Relaxed structures: SrHfO3

The amount of Er in SrHfO3 was varied, by putting it in place of one Sr atom (8-fold site) in cells of 40 and 20 atoms. In each cell the atoms and the lattice relaxed.

SrHfO3 (Cmcm), relaxed in PBEsol+U (VASP):
{"group": "Cmcm", "cell": {"a": 8.081, "b": 8.187, "c": 8.127}, "sites": [["Hf", "8d", 0.25, 0.25, 0], ["O", "8e", 0.2163, 0, 0], ["O", "8f", 0, 0.2811, 0.5453], ["O", "8g", 0.2035, 0.2537, 0.25], ["Sr", "4c", 0, 0.0063, 0.75], ["Sr", "4c", 0, 0.4904, 0.25]]}

SrHfO3 (Cmcm), relaxed in r2SCAN-L (VASP):
{"group": "Cmcm", "cell": {"a": 8.123, "b": 8.219, "c": 8.169}, "sites": [["Hf", "8d", 0.25, 0.25, 0], ["O", "8e", 0.2166, 0, 0], ["O", "8f", 0, 0.2811, 0.5429], ["O", "8g", 0.206, 0.2537, 0.25], ["Sr", "4c", 0, 0.0065, 0.75], ["Sr", "4c", 0, 0.4906, 0.25]]}

Er substituting for Sr (8-fold site) in SrHfO3 (Cmcm), 12.5% Er, spin-polarized, relaxed in PBEsol (our DFT code):
{"group": "Imm2", "cell": {"a": 8.065, "b": 16.334, "c": 8.16}, "sites": [["Er", "2a", 0, 0, 0.0244], ["Hf", "8e", 0.2488, 0.124, 0.751], ["Hf", "8e", 0.2494, 0.375, 0.7505], ["O", "4c", 0.1977, 0, 0.2526], ["O", "4c", 0.204, 0.5, 0.2466], ["O", "4d", 0, 0.1074, 0.7016], ["O", "4d", 0, 0.1461, 0.2893], ["O", "4d", 0, 0.355, 0.2954], ["O", "4d", 0, 0.3963, 0.7057], ["O", "8e", 0.1975, 0.1191, 0.9995], ["O", "8e", 0.2054, 0.3748, 0.9991], ["O", "8e", 0.2099, 0.2501, 0.7432], ["Sr", "2a", 0, 0, 0.491], ["Sr", "2b", 0, 0.5, 0.4837], ["Sr", "2b", 0, 0.5, 0.9969], ["Sr", "4d", 0, 0.2474, 0.5129], ["Sr", "4d", 0, 0.2496, 0.0112]]}

Er substituting for Sr (8-fold site) in SrHfO3 (Cmcm), 12.5% Er, spin-polarized, relaxed in r2SCAN (our DFT code):
{"group": "Imm2", "cell": {"a": 8.092, "b": 16.404, "c": 8.192}, "sites": [["Er", "2a", 0, 0, 0.9786], ["Hf", "8e", 0.249, 0.1239, 0.2493], ["Hf", "8e", 0.2497, 0.375, 0.2496], ["O", "4c", 0.1982, 0, 0.7495], ["O", "4c", 0.2065, 0.5, 0.7526], ["O", "4d", 0, 0.1073, 0.2952], ["O", "4d", 0, 0.1451, 0.7112], ["O", "4d", 0, 0.3563, 0.7045], ["O", "4d", 0, 0.3954, 0.293], ["O", "8e", 0.1972, 0.1185, 0.0004], ["O", "8e", 0.2076, 0.3751, 0.0009], ["O", "8e", 0.2118, 0.2501, 0.2562], ["Sr", "2a", 0, 0, 0.5084], ["Sr", "2b", 0, 0.5, 0.0031], ["Sr", "2b", 0, 0.5, 0.5154], ["Sr", "4d", 0, 0.2474, 0.4881], ["Sr", "4d", 0, 0.2495, 0.9903]]}

Er substituting for Sr (8-fold site) in SrHfO3 (Cmcm), 25% Er, spin-polarized, relaxed in PBEsol (our DFT code):
{"group": "Amm2", "cell": {"a": 8.161, "b": 8.036, "c": 8.151}, "sites": [["Er", "2a", 0, 0, 0.0225], ["Hf", "8f", 0.2482, 0.2486, 0.751], ["O", "4c", 0.2143, 0, 0.6972], ["O", "4c", 0.29, 0, 0.2955], ["O", "4d", 0, 0.1971, 0.2469], ["O", "4e", 0.5, 0.213, 0.7427], ["O", "8f", 0.2393, 0.1957, 0.9987], ["Sr", "2a", 0, 0, 0.4866], ["Sr", "2b", 0.5, 0, 0.0137], ["Sr", "2b", 0.5, 0, 0.5138]]}

Er substituting for Sr (8-fold site) in SrHfO3 (Cmcm), 25% Er, spin-polarized, relaxed in r2SCAN (our DFT code):
{"group": "Amm2", "cell": {"a": 8.204, "b": 8.058, "c": 8.174}, "sites": [["Er", "2a", 0, 0, 0.0226], ["Hf", "8f", 0.2483, 0.2488, 0.7507], ["O", "4c", 0.2157, 0, 0.698], ["O", "4c", 0.2862, 0, 0.2969], ["O", "4d", 0, 0.1993, 0.2456], ["O", "4e", 0.5, 0.2157, 0.7436], ["O", "8f", 0.2376, 0.1942, 0.9987], ["Sr", "2a", 0, 0, 0.487], ["Sr", "2b", 0.5, 0, 0.0116], ["Sr", "2b", 0.5, 0, 0.513]]}
